Relaxed structures: MnFeGe

Shear strain was applied to MnFeGe between [1-100] and [0001]. The strain is the decrease of the right angle between them, in hundredths of a radian. Indices refer to the conventional cell of the ordered crystal (P63/mmc). Only the atoms relaxed in the strained cells.

MnFeGe (P63/mmc), spin-polarized, unstable to distortion according to a learned potential, relaxed in PBEsol (GPAW):
{"group": "P6_3/mmc", "cell": {"a": 4.054, "c": 4.97}, "sites": [["Fe", "2d", "1/3", "2/3", 0.75], ["Ge", "2c", "1/3", "2/3", 0.25], ["Mn", "2a", 0, 0, 0]]}

MnFeGe (P63/mmc), +2.25% shear strain between [1-100] and [0001], spin-polarized, relaxed in PBEsol (GPAW):
{"group": "C2/m", "cell": {"a": 7.023, "b": 4.054, "c": 4.97, "beta": 91.29}, "sites": [["Fe", "4i", 0.1665, 0.5, 0.75], ["Ge", "4i", 0.1668, 0.5, 0.25], ["Mn", "2a", 0, 0, 0], ["Mn", "2c", 0, 0, 0.5]]}

MnFeGe (P63/mmc), +4.5% shear strain between [1-100] and [0001], spin-polarized, relaxed in PBEsol (GPAW):
{"group": "C2/m", "cell": {"a": 7.024, "b": 4.054, "c": 4.971, "beta": 92.58}, "sites": [["Fe", "4i", 0.1663, 0.5, 0.75], ["Ge", "4i", 0.1667, 0.5, 0.25], ["Mn", "2a", 0, 0, 0], ["Mn", "2c", 0, 0, 0.5]]}

MnFeGe (P63/mmc), +6.75% shear strain between [1-100] and [0001], spin-polarized, relaxed in PBEsol (GPAW):
{"group": "C2/m", "cell": {"a": 7.026, "b": 4.054, "c": 4.973, "beta": 93.87}, "sites": [["Fe", "4i", 0.1658, 0.5, 0.7496], ["Ge", "4i", 0.1668, 0.5, 0.2497], ["Mn", "2a", 0, 0, 0], ["Mn", "2c", 0, 0, 0.5]]}
